Crystal record: BaCa2Cu2Al2 (R-3m)

This crystal was derived from BaCa2Zn2Ga2 (R-3m) by replacing Zn by Cu, then replacing Ga by Al.

How was it computed?
We optimised the atoms and lattice with plane-wave r2SCAN in VASP, keeping the symmetry. For comparison we relaxed it with PBEsol (VASP), the machine-learned potential MACE-MPA-0 and optPBE-vdW (VASP).

Computing times, on virtual CPUs of a shared Intel Xeon server
Method | k-points | One run
r2SCAN (VASP) | 11×11×11 | 5.9 min on 16 CPUs
PBEsol (VASP) | 11×11×11 | 2.8 min on 4 CPUs
optPBE-vdW (VASP) | 11×11×11 | 3 min on 6 CPUs
MACE-MPA-0 | n/a | under 1 s on 1 CPU
One run is the wall time to compute the 7-atom cell from scratch, at fixed geometry with those k-points, plus any analysis of its bands, orbitals and charges, which differs between methods.

optPBE-vdW is a nonlocal van der Waals functional whose exchange was fitted to molecular dimers. The density of states is a broadened average over interpolated bands, and can be 20% or more from the value at the Fermi level itself.

Where are the atoms?
The crystal is trigonal (R-3m). Its primitive cell in extended XYZ format, in Å:
7
Lattice="-4.4173 0 0 2.2086 -3.8255 0 2.2086 1.2752 11.4757" pbc="T T T"
Ca 0 0 4.263
Ca 0 -2.55 7.212
Cu -2.209 -1.275 2.542
Cu 2.209 -1.275 8.934
Al 0 0 8.963
Al 0 -2.55 2.513
Ba 0 0 0

What is known of its stability?
At 0 K, MACE-MPA-0 finds no imaginary vibration in a supercell of 28 atoms.

What does the calculation predict?
Formation energy (eV/atom): r2SCAN gives −0.137, PBEsol gives −0.107, MACE-MPA-0 gives −0.124, optPBE-vdW gives −0.203
Volume per atom (Å³): r2SCAN gives 27.70, PBEsol gives 26.63, MACE-MPA-0 gives 26.78, optPBE-vdW gives 27.62
Bulk modulus (GPa): MACE-MPA-0 gives 28
Density of states at E_F (states/eV per atom): r2SCAN gives 0.68, PBEsol gives 0.77, optPBE-vdW gives 0.77

It has no band gap in r2SCAN.